Relaxed structures: RuSi

In RuSi, one Ru atom in 16 was replaced by In or Sb. All runs used one cell of 32 atoms, in which the atoms and the lattice relaxed.

RuSi (Pm-3m), relaxed in SCAN (VASP):
{"group": "Pm-3m", "cell": {"a": 2.895}, "sites": [["Ru", "1a", 0, 0, 0], ["Si", "1b", 0.5, 0.5, 0.5]]}

RuSi (Pm-3m), relaxed in rMS-RPBEl (VASP):
{"group": "Pm-3m", "cell": {"a": 2.917}, "sites": [["Ru", "1a", 0, 0, 0], ["Si", "1b", 0.5, 0.5, 0.5]]}

In substituting for Ru in RuSi (Pm-3m), 1 in 16, relaxed in r2SCAN (VASP):
{"group": "Fm-3m", "cell": {"a": 11.771}, "sites": [["In", "4a", 0, 0, 0], ["Ru", "4b", 0, 0, 0.5], ["Ru", "8c", 0.25, 0.25, 0.25], ["Ru", "24d", 0, 0.25, 0.25], ["Ru", "24e", 0, 0, 0.25], ["Si", "32f", 0.123, 0.123, 0.377], ["Si", "32f", 0.131, 0.131, 0.131]]}

In substituting for Ru in RuSi (Pm-3m), 1 in 16, relaxed in PBEsol (VASP):
{"group": "Fm-3m", "cell": {"a": 11.745}, "sites": [["In", "4a", 0, 0, 0], ["Ru", "4b", 0, 0, 0.5], ["Ru", "8c", 0.25, 0.25, 0.25], ["Ru", "24d", 0, 0.25, 0.25], ["Ru", "24e", 0, 0, 0.2498], ["Si", "32f", 0.1232, 0.1232, 0.3768], ["Si", "32f", 0.1308, 0.1308, 0.1308]]}

In substituting for Ru in RuSi (Pm-3m), 1 in 16, relaxed in rMS-RPBEl (VASP):
{"group": "Fm-3m", "cell": {"a": 11.771}, "sites": [["In", "4a", 0, 0, 0], ["Ru", "4b", 0, 0, 0.5], ["Ru", "8c", 0.25, 0.25, 0.25], ["Ru", "24d", 0, 0.25, 0.25], ["Ru", "24e", 0, 0, 0.25], ["Si", "32f", 0.1232, 0.1232, 0.3768], ["Si", "32f", 0.1306, 0.1306, 0.1306]]}

Sb substituting for Ru in RuSi (Pm-3m), 1 in 16, relaxed in r2SCAN (VASP):
{"group": "Fm-3m", "cell": {"a": 11.804}, "sites": [["Ru", "4b", 0, 0, 0.5], ["Ru", "8c", 0.25, 0.25, 0.25], ["Ru", "24d", 0, 0.25, 0.25], ["Ru", "24e", 0, 0, 0.2525], ["Sb", "4a", 0, 0, 0], ["Si", "32f", 0.1227, 0.1227, 0.3773], ["Si", "32f", 0.1324, 0.1324, 0.1324]]}

Sb substituting for Ru in RuSi (Pm-3m), 1 in 16, relaxed in PBEsol (VASP):
{"group": "Fm-3m", "cell": {"a": 11.779}, "sites": [["Ru", "4b", 0, 0, 0.5], ["Ru", "8c", 0.25, 0.25, 0.25], ["Ru", "24d", 0, 0.25, 0.25], ["Ru", "24e", 0, 0, 0.2522], ["Sb", "4a", 0, 0, 0], ["Si", "32f", 0.1229, 0.1229, 0.3771], ["Si", "32f", 0.1322, 0.1322, 0.1322]]}

Sb substituting for Ru in RuSi (Pm-3m), 1 in 16, relaxed in SCAN (VASP):
{"group": "Fm-3m", "cell": {"a": 11.718}, "sites": [["Ru", "4b", 0, 0, 0.5], ["Ru", "8c", 0.25, 0.25, 0.25], ["Ru", "24d", 0, 0.25, 0.25], ["Ru", "24e", 0, 0, 0.2522], ["Sb", "4a", 0, 0, 0], ["Si", "32f", 0.1229, 0.1229, 0.3771], ["Si", "32f", 0.1323, 0.1323, 0.1323]]}

Sb substituting for Ru in RuSi (Pm-3m), 1 in 16, relaxed in rMS-RPBEl (VASP):
{"group": "Fm-3m", "cell": {"a": 11.803}, "sites": [["Ru", "4b", 0, 0, 0.5], ["Ru", "8c", 0.25, 0.25, 0.25], ["Ru", "24d", 0, 0.25, 0.25], ["Ru", "24e", 0, 0, 0.2522], ["Sb", "4a", 0, 0, 0], ["Si", "32f", 0.1229, 0.1229, 0.3771], ["Si", "32f", 0.1321, 0.1321, 0.1321]]}
